Relaxed structures: Ag3Cu3Sn2

Biaxial strain was applied to Ag3Cu3Sn2 in the (001) plane. Positive strain is tensile. Indices refer to the conventional cell of the ordered crystal (Pmm2). The atoms and the rest of the lattice relaxed, so that the only stress is the imposed one.

Ag3Cu3Sn2 (Pmm2), -0.5% biaxial strain in the (001) plane, relaxed in PBEsol (VASP):
{"group": "Pmm2", "cell": {"a": 4.509, "b": 5.735, "c": 4.974}, "sites": [["Ag", "1b", 0, 0.5, 0.3138], ["Ag", "2h", 0.5, 0.2417, 0.151], ["Cu", "1c", 0.5, 0, 0.6793], ["Cu", "2g", 0, 0.2347, 0.8344], ["Sn", "1a", 0, 0, 0.3603], ["Sn", "1d", 0.5, 0.5, 0.676]]}

Ag3Cu3Sn2 (Pmm2), -1.5% biaxial strain in the (001) plane, relaxed in PBEsol (VASP):
{"group": "Pmm2", "cell": {"a": 4.464, "b": 5.677, "c": 5.064}, "sites": [["Ag", "1b", 0, 0.5, 0.3136], ["Ag", "2h", 0.5, 0.2425, 0.1475], ["Cu", "1c", 0.5, 0, 0.6836], ["Cu", "2g", 0, 0.2354, 0.8345], ["Sn", "1a", 0, 0, 0.3657], ["Sn", "1d", 0.5, 0.5, 0.6731]]}

Ag3Cu3Sn2 (Pmm2), -1.5% biaxial strain in the (001) plane, other dimensions held, relaxed in PBEsol (VASP):
{"group": "Pmm2", "cell": {"a": 4.464, "b": 5.677, "c": 4.939}, "sites": [["Ag", "1b", 0, 0.5, 0.3162], ["Ag", "2h", 0.5, 0.242, 0.151], ["Cu", "1c", 0.5, 0, 0.6784], ["Cu", "2g", 0, 0.2361, 0.8339], ["Sn", "1a", 0, 0, 0.3599], ["Sn", "1d", 0.5, 0.5, 0.6757]]}
